Relaxed structures: B2NP

In B2NP, every P atom was replaced by As or Sb. Each began in the structure of B2NP, and the atoms and the lattice relaxed within its symmetry.

B2NP (P3m1), unstable to distortion according to a learned potential, relaxed in rev-vdW-DF2 (Quantum ESPRESSO):
{"group": "P3m1", "cell": {"a": 2.662, "c": 14.113}, "sites": [["B", "1a", 0, 0, 0.5229], ["B", "1a", 0, 0, 0.9881], ["B", "1b", "1/3", "2/3", 0.3114], ["B", "1b", "1/3", "2/3", 0.7565], ["N", "1b", "1/3", "2/3", 0.9882], ["N", "1c", "2/3", "1/3", 0.757], ["P", "1b", "1/3", "2/3", 0.4474], ["P", "1c", "2/3", "1/3", 0.2286]]}

B2NAs (P3m1), unstable to distortion according to a learned potential, relaxed in rev-vdW-DF2 (Quantum ESPRESSO):
{"group": "P3m1", "cell": {"a": 2.631, "c": 16.168}, "sites": [["As", "1b", "1/3", "2/3", 0.4117], ["As", "1c", "2/3", "1/3", 0.1947], ["B", "1a", 0, 0, 0.5787], ["B", "1a", 0, 0, 0.9836], ["B", "1b", "1/3", "2/3", 0.2836], ["B", "1b", "1/3", "2/3", 0.7815], ["N", "1b", "1/3", "2/3", 0.984], ["N", "1c", "2/3", "1/3", 0.7822]]}

B2NSb (P3m1), unstable to distortion according to a learned potential, relaxed in rev-vdW-DF2 (Quantum ESPRESSO):
{"group": "P3m1", "cell": {"a": 2.745, "c": 16.774}, "sites": [["B", "1a", 0, 0, 0.5858], ["B", "1a", 0, 0, 0.9694], ["B", "1b", "1/3", "2/3", 0.2991], ["B", "1b", "1/3", "2/3", 0.7753], ["N", "1b", "1/3", "2/3", 0.9699], ["N", "1c", "2/3", "1/3", 0.7762], ["Sb", "1b", "1/3", "2/3", 0.4426], ["Sb", "1c", "2/3", "1/3", 0.1817]]}

B2NAs (P3m1), held on the lattice of B2NP, relaxed in rev-vdW-DF2 (Quantum ESPRESSO):
{"group": "P3m1", "cell": {"a": 2.661, "c": 14.114}, "sites": [["As", "1b", "1/3", "2/3", 0.4318], ["As", "1c", "2/3", "1/3", 0.1896], ["B", "1a", 0, 0, 0.5891], ["B", "1a", 0, 0, 0.9769], ["B", "1b", "1/3", "2/3", 0.2869], ["B", "1b", "1/3", "2/3", 0.7735], ["N", "1b", "1/3", "2/3", 0.9769], ["N", "1c", "2/3", "1/3", 0.7752]]}
